V4Ni3 (P6/mmm)

V4Ni3 was built from Ta4Ni3 (P6/mmm) by replacing Ta by V.

Method
We optimised the atoms and lattice with plane-wave r2SCAN in our DFT code, keeping the symmetry. We then ran RPA@r2SCAN (VASP) on the result. For comparison we relaxed it with PBEsol (our DFT code) and the machine-learned potential MACE-MPA-0.

Computing times, on virtual CPUs of a shared AMD EPYC server
Method | k-points | One run
r2SCAN (our DFT code) | 9×9×8 | 32 s on 1 CPU
PBEsol (our DFT code) | 9×9×8 | 22 s on 1 CPU
r2SCAN+rVV10 (our DFT code) | 9×9×8 | 21 s on 1 CPU
RPA@r2SCAN (VASP) | n/a | not given
MACE-MPA-0 | n/a | under 1 s on 1 CPU
One run is the wall time to compute the 7-atom cell from scratch, at fixed geometry with those k-points, plus any analysis of its bands, orbitals and charges, which differs between methods. The RPA's time for a cell covers about twenty starts of its program, on the primitive cell and several k-meshes, which count as one run.

The properties listed below are for a state with no moment on Ni. The RPA's numerical error is about 5 meV per atom in a crystal with a clear gap and 15 in one without, or at times three times that, so it doesn't resolve smaller differences. Its formation energies count from magnetic elements whose own energies can be 0.1 to 0.2 eV per atom off. The density of states is a broadened average over interpolated bands, and can be 20% or more from the value at the Fermi level itself.

Structure
The crystal is hexagonal, P6/mmm (No. 191), with a = 4.635 Å, c = 4.480 Å. Its sites are Ni 3g (0, 1/2, 1/2); V 2c (1/3, 2/3, 0), 2e (0, 0, 0.235).

Properties
Property | r2SCAN | PBEsol | RPA@r2SCAN | MACE-MPA-0
Formation energy (eV/atom) | −0.188 | −0.206 | −0.164 | −0.154
Volume per atom (Å³) | 11.91 | 11.75 | n/a | 12.17
Bulk modulus (GPa) | 225 | 228 | n/a | 171
Density of states at E_F (states/eV per atom) | 0.96 | 1.03 | n/a | n/a
Shear modulus (GPa) | 135 | 136 | n/a | 84
Debye temperature from elasticity (K) | 612 | 611 | n/a | 485
Highest phonon at Γ (cm⁻¹) | n/a | 420 | n/a | 346

It has no band gap in r2SCAN, and the states at the Fermi level are mainly V d and Ni d.

Stability
At 0 K, PBEsol finds no imaginary vibration at the zone centre.